Relaxed structures: GaAlBN3

One point defect at a time was put into GaAlBN3: Al-on-B antisite; N interstitial. The perfect cell has 24 atoms. Its lattice was held, and the atoms relaxed.

GaAlBN3 (Cmc21), relaxed in HSE06:
{"group": "Cmc2_1", "cell": {"a": 2.938, "b": 15.42, "c": 4.792}, "sites": [["Al", "4a", 0, 0.4468, 0.5065], ["B", "4a", 0, 0.113, 0.4907], ["Ga", "4a", 0, 0.2222, 0.9935], ["N", "4a", 0, 0.1093, 0.1635], ["N", "4a", 0, 0.207, 0.5984], ["N", "4a", 0, 0.4347, 0.1074]]}

A neutral Al-on-B antisite in GaAlBN3 (Cmc21), 24-atom cell, relaxed in HSE06:
24
Lattice="2.9379 0 4.7915 2.9379 0 -4.7915 1.469 7.7098 0" pbc="T T T"
N 4.391 6.005 -3.202
N 2.937 3.189 -2.816
B 2.934 1.682 -2.363
Ga 4.399 4.31 -2.363
Al 2.969 6.862 -2.421
N 2.936 1.659 -0.744
N 1.451 4.53 -0.501
N 4.427 4.536 -0.478
N 2.937 6.692 -0.525
N 5.875 6.697 -0.532
Al 1.454 0.79 -0.005
Al 4.419 0.791 -0.008
Ga 2.936 3.46 -0.044
B 1.46 5.959 0.032
B 4.415 5.981 0.034
Ga 5.88 3.456 0.087
N 4.418 6.083 1.596
N 2.946 3.39 1.827
N 1.324 0.925 1.872
N 4.552 0.931 1.871
Al 2.939 1.698 2.398
Ga 4.42 4.344 2.407
Al 2.904 6.846 2.36
N 2.937 1.7 4.201

A neutral Al-on-B antisite in GaAlBN3 (Cmc21), 24-atom cell, relaxed in PBEsol:
24
Lattice="2.9381 0 4.8061 2.9381 0 -4.8061 1.4691 7.7255 0" pbc="T T T"
N 4.391 6.014 -3.217
N 4.258 0.927 -2.926
N 2.938 3.192 -2.826
B 2.934 1.685 -2.37
Ga 4.399 4.318 -2.369
Al 2.968 6.873 -2.425
N 2.936 1.666 -0.753
N 1.451 4.542 -0.505
N 4.427 4.549 -0.482
N 2.937 6.702 -0.523
N 5.876 6.707 -0.53
Al 1.456 0.793 -0.002
Al 4.418 0.794 -0.005
Ga 2.936 3.466 -0.046
B 1.461 5.972 0.031
B 4.414 5.994 0.032
Ga 5.881 3.466 0.09
N 4.418 6.093 1.595
N 2.947 3.398 1.828
N 4.557 0.933 1.879
Al 2.94 1.701 2.407
Ga 4.423 4.354 2.415
Al 2.905 6.856 2.371
N 2.937 1.71 4.216

A neutral Al-on-B antisite in GaAlBN3 (Cmc21), 24-atom cell, relaxed in r2SCAN:
24
Lattice="2.948 0 4.8007 2.948 0 -4.8007 1.474 7.7183 0" pbc="T T T"
N 4.407 6.012 -3.205
N 2.947 3.195 -2.824
B 2.944 1.684 -2.367
Ga 4.414 4.313 -2.367
Al 2.978 6.867 -2.426
N 2.947 1.663 -0.743
N 1.456 4.532 -0.501
N 4.441 4.539 -0.479
N 2.948 6.705 -0.53
N 5.895 6.709 -0.537
Al 1.459 0.794 -0.006
Al 4.435 0.795 -0.009
Ga 2.946 3.465 -0.042
B 1.464 5.962 0.035
B 4.43 5.984 0.036
Ga 5.9 3.459 0.086
N 4.433 6.088 1.602
N 2.956 3.396 1.832
N 1.333 0.925 1.873
N 4.564 0.931 1.872
Al 2.949 1.7 2.403
Ga 4.436 4.347 2.413
Al 2.915 6.852 2.364
N 2.947 1.702 4.208

A neutral N interstitial in GaAlBN3 (Cmc21), 24-atom cell, spin-polarized, relaxed in HSE06:
25
Lattice="2.9379 0 4.7915 2.9379 0 -4.7915 1.469 7.7098 0" pbc="T T T"
N 4.477 6.018 -3.194
N 2.991 3.216 -2.901
B 3 1.775 -2.39
Ga 4.465 4.291 -2.379
Al 2.999 6.881 -2.424
N 2.982 1.738 -0.826
N 5.261 6.855 -0.677
N 6.609 6.877 -0.66
N 1.544 4.531 -0.496
N 4.44 4.513 -0.491
N 2.997 6.656 -0.465
Al 1.526 0.845 -0.077
Al 4.476 0.942 -0.08
Ga 2.981 3.431 0.009
Ga 5.941 3.489 0.015
B 1.7 5.964 0.045
B 4.293 5.955 0.042
N 4.456 6.024 1.595
N 4.467 1.004 1.846
N 1.528 1.06 1.838
N 3 3.214 1.894
Al 2.996 6.962 2.274
B 2.996 1.781 2.412
Ga 4.464 4.297 2.409
N 3.019 1.772 3.974

A neutral N interstitial in GaAlBN3 (Cmc21), 24-atom cell, spin-polarized, relaxed in PBEsol:
25
Lattice="2.9381 0 4.8061 2.9381 0 -4.8061 1.4691 7.7255 0" pbc="T T T"
N 4.476 6.026 -3.207
N 2.991 3.219 -2.912
B 3 1.776 -2.399
Ga 4.465 4.3 -2.386
Al 2.999 6.893 -2.424
N 2.98 1.745 -0.834
N 5.254 6.877 -0.68
N 6.62 6.896 -0.665
N 1.543 4.543 -0.499
N 4.442 4.526 -0.495
N 2.998 6.665 -0.463
Al 1.524 0.846 -0.075
Al 4.474 0.942 -0.074
Ga 2.982 3.437 0.011
Ga 5.941 3.494 0.016
B 1.701 5.976 0.045
B 4.295 5.969 0.042
N 4.459 6.032 1.596
N 1.527 1.066 1.844
N 4.466 1.009 1.856
N 3 3.217 1.897
Al 2.997 6.976 2.286
B 2.994 1.782 2.417
Ga 4.464 4.307 2.417
N 3.017 1.779 3.981

A neutral N interstitial in GaAlBN3 (Cmc21), 24-atom cell, spin-polarized, relaxed in r2SCAN:
25
Lattice="2.948 0 4.8007 2.948 0 -4.8007 1.474 7.7183 0" pbc="T T T"
N 4.494 6.024 -3.198
N 3.002 3.222 -2.907
B 3.013 1.78 -2.392
Ga 4.48 4.295 -2.384
Al 3.009 6.885 -2.432
N 2.992 1.739 -0.825
N 5.273 6.867 -0.68
N 6.638 6.888 -0.664
N 1.549 4.533 -0.497
N 4.455 4.515 -0.493
N 3.007 6.665 -0.471
Al 1.53 0.848 -0.076
Al 4.491 0.94 -0.079
Ga 2.992 3.435 0.01
Ga 5.961 3.494 0.016
B 1.707 5.972 0.044
B 4.307 5.964 0.041
N 4.47 6.03 1.6
N 4.482 0.999 1.845
N 1.532 1.056 1.837
N 3.01 3.22 1.897
Al 3.007 6.966 2.286
B 3.005 1.787 2.419
Ga 4.479 4.302 2.414
N 3.028 1.774 3.985
